Crystal record: Hg3ZnSeTe3 (Cm)

Hg3ZnSeTe3 was built from Cd3ZnSeTe3 (Cm; itself made from CdTe by substitution) by replacing Cd by Hg.

Structure relaxed by PBEsol in our DFT code. Relaxed separately: the hybrid HSE06 (our DFT code) and the machine-learned potential MACE-MPA-0.

Computing times, on virtual CPUs of a shared Intel Xeon server
Method | k-points | One run
PBEsol (our DFT code) | 6×6×3 | 2.9 min on 2 CPUs
r2SCAN (our DFT code) | 6×6×3 | 1.9 min on 2 CPUs
HSEsol (VASP) | 3×3×2 | not given
HSE06 (our DFT code) | 4×4×2 | 3.8 min on 2 CPUs
MACE-MPA-0 | n/a | under 1 s on 1 CPU
One run is the wall time to compute the 8-atom cell from scratch, at fixed geometry with those k-points, plus any analysis of its bands, orbitals and charges, which differs between methods. Semilocal runs correct the energies, forces and stresses of HSE06 (our DFT code) for a coarse k-mesh, and a single run's time leaves them out.

Spin-orbit coupling is left out of the properties listed below, though the crystal holds Hg and Te. The HSE06 k-mesh is coarse, which can put its gap about 0.1 eV off.

data_Hg3ZnSeTe3
_symmetry_space_group_name_H-M 'Cm'
_symmetry_Int_Tables_number 8
_cell_length_a 14.786
_cell_length_b 4.459
_cell_length_c 7.705
_cell_angle_alpha 90
_cell_angle_beta 99.84
_cell_angle_gamma 90
loop_
_atom_site_label
_atom_site_fract_x
_atom_site_fract_y
_atom_site_fract_z
Zn1 0.9946 0 0.0133
Se1 0.9404 0 0.299
Hg1 0.4969 0 0.4912
Hg2 0.7593 0 0.2405
Hg3 0.2506 0 0.7566
Te1 0.1762 0 0.0636
Te2 0.689 0 0.5555
Te3 0.4429 0 0.8302

Zn has 1 Se at 2.47 and 3 Te at 2.65 to 2.68 Å.

Property | Method and value
Band gap (eV) | PBEsol gives 0.00, HSE06 gives 0.21
Formation energy (eV/atom) | PBEsol gives −0.217, HSE06 gives −0.366, MACE-MPA-0 gives −0.266
Volume per atom (Å³) | PBEsol gives 31.29, HSE06 gives 32.13, MACE-MPA-0 gives 33.60
Bulk modulus (GPa) | PBEsol gives 45, MACE-MPA-0 gives 37
Shear modulus (GPa) | PBEsol gives 16, MACE-MPA-0 gives 15
Debye temperature from elasticity (K) | PBEsol gives 153, MACE-MPA-0 gives 151

It has no band gap in PBEsol.

At 0 K, PBEsol finds no imaginary vibration at the zone centre.